Relaxed structures: MgTiCuZn

Biaxial strain was applied to MgTiCuZn in the (110) plane. Positive strain is tensile. The atoms and the rest of the lattice relaxed, so that the only stress is the imposed one.

MgTiCuZn (F-43m), relaxed in AM05 (VASP):
{"group": "F-43m", "cell": {"a": 6.199}, "sites": [["Cu", "4c", 0.25, 0.25, 0.25], ["Mg", "4b", 0, 0, 0.5], ["Ti", "4a", 0, 0, 0], ["Zn", "4d", 0.25, 0.25, 0.75]]}

MgTiCuZn (F-43m), relaxed in LDA (CP2K):
{"group": "F-43m", "cell": {"a": 6.137}, "sites": [["Cu", "4d", 0.25, 0.25, 0.75], ["Mg", "4b", 0, 0, 0.5], ["Ti", "4a", 0, 0, 0], ["Zn", "4c", 0.25, 0.25, 0.25]]}

MgTiCuZn (F-43m), +1% biaxial strain in the (110) plane, relaxed in r2SCAN (our DFT code):
{"group": "Imm2", "cell": {"a": 4.376, "b": 4.444, "c": 6.284}, "sites": [["Cu", "2b", 0, 0.5, 0.2503], ["Mg", "2a", 0, 0, 0.5003], ["Ti", "2a", 0, 0, 0.9995], ["Zn", "2b", 0, 0.5, 0.75]]}

MgTiCuZn (F-43m), +1% biaxial strain in the (110) plane, relaxed in PBEsol (our DFT code):
{"group": "Imm2", "cell": {"a": 4.354, "b": 4.421, "c": 6.252}, "sites": [["Cu", "2b", 0, 0.5, 0.7497], ["Mg", "2a", 0, 0, 0.4997], ["Ti", "2a", 0, 0, 0.0005], ["Zn", "2b", 0, 0.5, 0.25]]}

MgTiCuZn (F-43m), +1% biaxial strain in the (110) plane, relaxed in AM05 (VASP):
{"group": "Imm2", "cell": {"a": 4.361, "b": 4.427, "c": 6.261}, "sites": [["Cu", "2b", 0, 0.5, 0.7497], ["Mg", "2a", 0, 0, 0.4997], ["Ti", "2a", 0, 0, 0.0005], ["Zn", "2b", 0, 0.5, 0.25]]}

MgTiCuZn (F-43m), +1% biaxial strain in the (110) plane, relaxed in HSE06 (our DFT code):
{"group": "Imm2", "cell": {"a": 4.402, "b": 4.471, "c": 6.323}, "sites": [["Cu", "2b", 0, 0.5, 0.75], ["Mg", "2a", 0, 0, 0.4997], ["Ti", "2a", 0, 0, 0.0004], ["Zn", "2b", 0, 0.5, 0.2499]]}

MgTiCuZn (F-43m), +1% biaxial strain in the (110) plane, relaxed in LDA (CP2K):
{"group": "Imm2", "cell": {"a": 4.316, "b": 4.383, "c": 6.198}, "sites": [["Cu", "2b", 0, 0.5, 0.7495], ["Mg", "2a", 0, 0, 0.5], ["Ti", "2a", 0, 0, 0.0005], ["Zn", "2b", 0, 0.5, 0.25]]}

MgTiCuZn (F-43m), +2% biaxial strain in the (110) plane, relaxed in r2SCAN (our DFT code):
{"group": "Imm2", "cell": {"a": 4.352, "b": 4.488, "c": 6.347}, "sites": [["Cu", "2b", 0, 0.5, 0.7494], ["Mg", "2a", 0, 0, 0.4994], ["Ti", "2a", 0, 0, 0.0011], ["Zn", "2b", 0, 0.5, 0.2501]]}

MgTiCuZn (F-43m), +2% biaxial strain in the (110) plane, relaxed in PBEsol (our DFT code):
{"group": "Imm2", "cell": {"a": 4.33, "b": 4.464, "c": 6.314}, "sites": [["Cu", "2b", 0, 0.5, 0.7494], ["Mg", "2a", 0, 0, 0.4994], ["Ti", "2a", 0, 0, 0.0011], ["Zn", "2b", 0, 0.5, 0.2501]]}

MgTiCuZn (F-43m), +2% biaxial strain in the (110) plane, relaxed in AM05 (VASP):
{"group": "Imm2", "cell": {"a": 4.339, "b": 4.471, "c": 6.323}, "sites": [["Cu", "2b", 0, 0.5, 0.7494], ["Mg", "2a", 0, 0, 0.4994], ["Ti", "2a", 0, 0, 0.0011], ["Zn", "2b", 0, 0.5, 0.2501]]}

MgTiCuZn (F-43m), +2% biaxial strain in the (110) plane, relaxed in HSE06 (our DFT code):
{"group": "Imm2", "cell": {"a": 4.376, "b": 4.515, "c": 6.385}, "sites": [["Cu", "2b", 0, 0.5, 0.2499], ["Mg", "2a", 0, 0, 0.5006], ["Ti", "2a", 0, 0, 0.9992], ["Zn", "2b", 0, 0.5, 0.7502]]}

MgTiCuZn (F-43m), +2% biaxial strain in the (110) plane, relaxed in LDA (CP2K):
{"group": "Imm2", "cell": {"a": 4.291, "b": 4.426, "c": 6.26}, "sites": [["Cu", "2b", 0, 0.5, 0.749], ["Mg", "2a", 0, 0, 0.4997], ["Ti", "2a", 0, 0, 0.0011], ["Zn", "2b", 0, 0.5, 0.2502]]}

MgTiCuZn (F-43m), +3% biaxial strain in the (110) plane, relaxed in r2SCAN (our DFT code):
{"group": "Imm2", "cell": {"a": 4.328, "b": 4.532, "c": 6.409}, "sites": [["Cu", "2b", 0, 0.5, 0.749], ["Mg", "2a", 0, 0, 0.4991], ["Ti", "2a", 0, 0, 0.0017], ["Zn", "2b", 0, 0.5, 0.2502]]}

MgTiCuZn (F-43m), +3% biaxial strain in the (110) plane, relaxed in PBEsol (our DFT code):
{"group": "Imm2", "cell": {"a": 4.306, "b": 4.508, "c": 6.375}, "sites": [["Cu", "2b", 0, 0.5, 0.7489], ["Mg", "2a", 0, 0, 0.4991], ["Ti", "2a", 0, 0, 0.0017], ["Zn", "2b", 0, 0.5, 0.2503]]}

MgTiCuZn (F-43m), +3% biaxial strain in the (110) plane, relaxed in AM05 (VASP):
{"group": "Imm2", "cell": {"a": 4.315, "b": 4.515, "c": 6.385}, "sites": [["Cu", "2b", 0, 0.5, 0.749], ["Mg", "2a", 0, 0, 0.4991], ["Ti", "2a", 0, 0, 0.0016], ["Zn", "2b", 0, 0.5, 0.2502]]}

MgTiCuZn (F-43m), +3% biaxial strain in the (110) plane, relaxed in HSE06 (our DFT code):
{"group": "Imm2", "cell": {"a": 4.35, "b": 4.559, "c": 6.448}, "sites": [["Cu", "2b", 0, 0.5, 0.25], ["Mg", "2a", 0, 0, 0.501], ["Ti", "2a", 0, 0, 0.9988], ["Zn", "2b", 0, 0.5, 0.7502]]}

MgTiCuZn (F-43m), +3% biaxial strain in the (110) plane, relaxed in LDA (CP2K):
{"group": "Imm2", "cell": {"a": 4.266, "b": 4.47, "c": 6.321}, "sites": [["Cu", "2b", 0, 0.5, 0.7484], ["Mg", "2a", 0, 0, 0.4995], ["Ti", "2a", 0, 0, 0.0016], ["Zn", "2b", 0, 0.5, 0.2504]]}

MgTiCuZn (F-43m), +3% biaxial strain in the (110) plane, other dimensions held, relaxed in r2SCAN (our DFT code):
{"group": "Imm2", "cell": {"a": 4.4, "b": 4.532, "c": 6.409}, "sites": [["Cu", "2b", 0, 0.5, 0.7491], ["Mg", "2a", 0, 0, 0.4995], ["Ti", "2a", 0, 0, 0.0011], ["Zn", "2b", 0, 0.5, 0.2503]]}

MgTiCuZn (F-43m), +3% biaxial strain in the (110) plane, other dimensions held, relaxed in PBEsol (our DFT code):
{"group": "Imm2", "cell": {"a": 4.377, "b": 4.508, "c": 6.375}, "sites": [["Cu", "2b", 0, 0.5, 0.7491], ["Mg", "2a", 0, 0, 0.4994], ["Ti", "2a", 0, 0, 0.0012], ["Zn", "2b", 0, 0.5, 0.2503]]}

MgTiCuZn (F-43m), +3% biaxial strain in the (110) plane, other dimensions held, relaxed in AM05 (VASP):
{"group": "Imm2", "cell": {"a": 4.383, "b": 4.515, "c": 6.385}, "sites": [["Cu", "2b", 0, 0.5, 0.7492], ["Mg", "2a", 0, 0, 0.4994], ["Ti", "2a", 0, 0, 0.0011], ["Zn", "2b", 0, 0.5, 0.2503]]}

MgTiCuZn (F-43m), +3% biaxial strain in the (110) plane, other dimensions held, relaxed in HSE06 (our DFT code):
{"group": "Imm2", "cell": {"a": 4.427, "b": 4.559, "c": 6.448}, "sites": [["Cu", "2b", 0, 0.5, 0.2502], ["Mg", "2a", 0, 0, 0.5006], ["Ti", "2a", 0, 0, 0.9993], ["Zn", "2b", 0, 0.5, 0.75]]}

MgTiCuZn (F-43m), +3% biaxial strain in the (110) plane, other dimensions held, relaxed in LDA (CP2K):
{"group": "Imm2", "cell": {"a": 4.339, "b": 4.47, "c": 6.321}, "sites": [["Cu", "2b", 0, 0.5, 0.7487], ["Mg", "2a", 0, 0, 0.4998], ["Ti", "2a", 0, 0, 0.0011], ["Zn", "2b", 0, 0.5, 0.2504]]}
